Crystal record: HfV4Se10 (P-3m1)

HfV4Se10 was modelled from HfSn4Se10 (P-3m1; itself made from SnSe2 by substitution) by replacing Sn by Zr, then replacing Zr by V.

Method
The DFT code relaxed the cell in r2SCAN+rVV10, with the DFT code's soft PAW datasets, plane waves to 500 eV, Gaussian smearing of 0.1 eV. A copy was also relaxed with rVV10.

Computing times, on virtual CPUs of a shared Intel Xeon server
Method | k-points | One run
r2SCAN+rVV10 | 10×10×1 | 62 s on 8 CPUs
rVV10 | 10×10×1 | 4.1 min on 2 CPUs
r2SCAN | 10×10×1 | 1.9 min on 2 CPUs
HSE06 | 10×10×1 | 2.7 min on 16 CPUs
PBEsol+DMFT (w2dynamics) | 12×12×1 | not given
One run is the wall time to compute the 15-atom cell from scratch, at fixed geometry with those k-points, plus any analysis of its bands, orbitals and charges, which differs between methods. DMFT's k-points and times are for primitive cells, which can have fewer atoms, and one run covers its bands and all the iterations of its loop.

r2SCAN+rVV10 tends to overstate a metal's moments. The density of states is a broadened average over interpolated bands, and can be 20% or more from the value at the Fermi level itself. Bulk HfV4Se10 was computed with parallel spins. At its relaxed geometry under rVV10, the lower of two antiparallel starts ends within 15 meV per magnetic atom, so the true order is left open.

Structure
data_HfV4Se10
_symmetry_space_group_name_H-M 'P-3m1'
_symmetry_Int_Tables_number 164
_cell_length_a 3.502
_cell_length_b 3.502
_cell_length_c 30.109
_cell_angle_alpha 90
_cell_angle_beta 90
_cell_angle_gamma 120
loop_
_atom_site_label
_atom_site_fract_x
_atom_site_fract_y
_atom_site_fract_z
Se1 0.6667 0.3333 0.1555
Se2 0.3333 0.6667 0.0553
Se3 0.6667 0.3333 0.3523
Se4 0.3333 0.6667 0.2546
Se5 0.3333 0.6667 0.4513
V1 0 0 0.2051
V2 0 0 0.4018
Hf1 0 0 0

Properties
Property | Method and value
Formation energy (eV/atom) | r2SCAN+rVV10 gives −0.953, rVV10 gives −0.732
Spin moment per atom (μB) | r2SCAN+rVV10 gives 0.29, rVV10 gives 0.28
Volume per atom (Å³) | r2SCAN+rVV10 gives 21.31, rVV10 gives 21.88
Density of states within 0.4 eV of E_F (states/eV per atom) | r2SCAN+rVV10 gives 0.54, rVV10 gives 0.69

It has no band gap in r2SCAN+rVV10, and the states at the Fermi level are mainly V d. Dynamical mean-field theory (PBEsol+DMFT in w2dynamics; U = 4.9 eV and J = 0.64 eV on V d; a static U of 3 eV on Se p) describes the paramagnet at 600 K. Such results depend on U and J, and some true Mott insulators stay metals. The paramagnet is a Fermi liquid. It has a mass enhancement of 1.7 and unscreened d moments of up to 0.8 μB.

Stability
At 0 K, r2SCAN+rVV10 finds it unstable, with imaginary vibration at the zone centre (down to 143i cm⁻¹), though rVV10 finds no imaginary vibration at the zone centre.